Tetragonal GeGaSbSe4 from first principles

This crystal was built from GeBiSbTe4 (I-4m2; itself made from GeSb2Te4 by substitution) by replacing Te by Se, then replacing Bi by Ga.

Structure relaxed by PBEsol in the program VASP. Relaxed separately: the machine-learned potential PET-OMat-S.

Computing times, on virtual CPUs of a shared server
Method | k-points | One run
PBEsol (VASP) | 9×9×9 | 3.1 min on 2 CPUs
PET-OMat-S | n/a | under 1 s on 1 CPU
One run is the wall time to compute the 7-atom cell from scratch, at fixed geometry with those k-points, plus any analysis of its bands, orbitals and charges, which differs between methods.

A machine-learned potential finds that this structure, once disturbed, distorts and gains at least 94 meV per atom. The density of states is a broadened average over interpolated bands, and can be 20% or more from the value at the Fermi level itself.

The crystal is tetragonal, I-4m2 (No. 119), with a = 5.567 Å, c = 10.752 Å. Its sites are Ge 2a (0, 0, 0); Sb 2b (0, 0, 1/2); Se 4f (1/2, 0, 0.0153), 4e (0, 0, 0.2437); Ga 2d (1/2, 0, 1/4).

Formation energy (eV/atom): PBEsol gives −0.205, PET-OMat-S gives −0.180
Volume per atom (Å³): PBEsol gives 23.80, PET-OMat-S gives 25.27
Density of states at E_F (states/eV per atom): PBEsol gives 0.18

It has no band gap in PBEsol.

At 0 K, PET-OMat-S finds it unstable, with imaginary vibration at the zone centre (down to 129i cm⁻¹).